Relaxed structures: TeSe

The crystal structure of TeSe was changed from P1 to NiAs type, wurtzite, rocksalt or zinc blende. The composition was held, and the atoms and the lattice relaxed within each structure's symmetry.

TeSe (P1), relaxed in PBEsol (GPAW):
6
Lattice="4.112 -0.0032 -0.0054 2.0323 -0.008 -3.6142 0.0603 11.0905 -0.1698" pbc="T T T"
Te 2.202 5.702 -3.659
Se 4.622 9.271 -2.864
Te 4.514 3.715 -2.602
Se 2.578 7.54 -1.02
Se 2.518 1.817 -0.911
Te 0.198 11.077 -0.187

TeSe (P1), relaxed in AM05 (VASP):
6
Lattice="4.1831 0 -0.0004 2.0629 -0.001 -3.7002 0.0698 11.0568 -0.1905" pbc="T T T"
Te 2.21 5.682 -3.754
Se 4.727 9.249 -2.983
Te 4.603 3.709 -2.688
Se 2.645 7.515 -1.016
Se 2.579 1.825 -0.905
Te 0.171 11.051 -0.208

TeSe (P1), relaxed in r2SCAN (VASP) (doubtful: it relaxed to a cell whose proportions differ from the given one's by over 8%):
6
Lattice="4.4471 0.0109 0.0261 2.1697 -0.0013 -3.9599 0.1019 10.9041 -0.1852" pbc="T T T"
Te 2.268 10.898 -4.139
Te 2.225 5.602 -4.032
Se 5.087 9.109 -3.226
Te 4.94 3.661 -2.951
Se 2.872 7.429 -0.98
Se 2.811 1.819 -0.865

TeSe (P1), relaxed in r2SCAN-L (VASP) (doubtful: it relaxed to a cell whose proportions differ from the given one's by over 8%):
6
Lattice="4.4693 0.0053 0.017 2.1887 -0.0086 -3.9626 0.0874 10.9055 -0.1713" pbc="T T T"
Te 2.272 10.892 -4.121
Te 2.227 5.599 -4.028
Se 5.107 9.102 -3.21
Te 4.973 3.648 -2.96
Se 2.874 7.426 -0.983
Se 2.829 1.813 -0.875

TeSe (P63/mmc), unstable to distortion according to a learned potential, relaxed in PBEsol (GPAW):
{"group": "P6_3/mmc", "cell": {"a": 3.752, "c": 8.179}, "sites": [["Se", "2c", "1/3", "2/3", 0.25], ["Te", "2a", 0, 0, 0]]}

TeSe (P63/mmc), unstable to distortion according to a learned potential, relaxed in r2SCAN (VASP):
{"group": "P6_3/mmc", "cell": {"a": 3.891, "c": 8.104}, "sites": [["Se", "2c", "1/3", "2/3", 0.25], ["Te", "2a", 0, 0, 0]]}

TeSe (P63/mmc), unstable to distortion according to a learned potential, relaxed in r2SCAN-L (VASP):
{"group": "P6_3/mmc", "cell": {"a": 3.922, "c": 8.114}, "sites": [["Se", "2c", "1/3", "2/3", 0.25], ["Te", "2a", 0, 0, 0]]}

TeSe (P63mc), unstable to distortion according to a learned potential, relaxed in r2SCAN (VASP):
{"group": "P6_3mc", "cell": {"a": 4.614, "c": 9.862}, "sites": [["Se", "2b", "1/3", "2/3", 0.4032], ["Te", "2b", "1/3", "2/3", 0.9728]]}

TeSe (P63mc), unstable to distortion according to a learned potential, relaxed in r2SCAN-L (VASP):
{"group": "P6_3mc", "cell": {"a": 4.63, "c": 9.768}, "sites": [["Se", "2b", "1/3", "2/3", 0.4028], ["Te", "2b", "1/3", "2/3", 0.9732]]}

TeSe (Fm-3m), unstable to distortion according to a learned potential, relaxed in PBEsol (GPAW):
{"group": "Fm-3m", "cell": {"a": 5.932}, "sites": [["Se", "4b", 0, 0, 0.5], ["Te", "4a", 0, 0, 0]]}

TeSe (Fm-3m), unstable to distortion according to a learned potential, relaxed in r2SCAN (VASP):
{"group": "Fm-3m", "cell": {"a": 6.01}, "sites": [["Se", "4b", 0, 0, 0.5], ["Te", "4a", 0, 0, 0]]}

TeSe (Fm-3m), unstable to distortion according to a learned potential, relaxed in r2SCAN-L (VASP):
{"group": "Fm-3m", "cell": {"a": 6.036}, "sites": [["Se", "4b", 0, 0, 0.5], ["Te", "4a", 0, 0, 0]]}

TeSe (F-43m), unstable to distortion according to a learned potential, relaxed in PBEsol (GPAW):
{"group": "F-43m", "cell": {"a": 6.614}, "sites": [["Se", "4d", 0.25, 0.25, 0.75], ["Te", "4a", 0, 0, 0]]}

TeSe (F-43m), unstable to distortion according to a learned potential, relaxed in AM05 (VASP):
{"group": "F-43m", "cell": {"a": 6.66}, "sites": [["Se", "4d", 0.25, 0.25, 0.75], ["Te", "4a", 0, 0, 0]]}

TeSe (F-43m), unstable to distortion according to a learned potential, relaxed in r2SCAN (VASP):
{"group": "F-43m", "cell": {"a": 6.702}, "sites": [["Se", "4d", 0.25, 0.25, 0.75], ["Te", "4a", 0, 0, 0]]}

TeSe (F-43m), unstable to distortion according to a learned potential, relaxed in r2SCAN-L (VASP):
{"group": "F-43m", "cell": {"a": 6.733}, "sites": [["Se", "4d", 0.25, 0.25, 0.75], ["Te", "4a", 0, 0, 0]]}
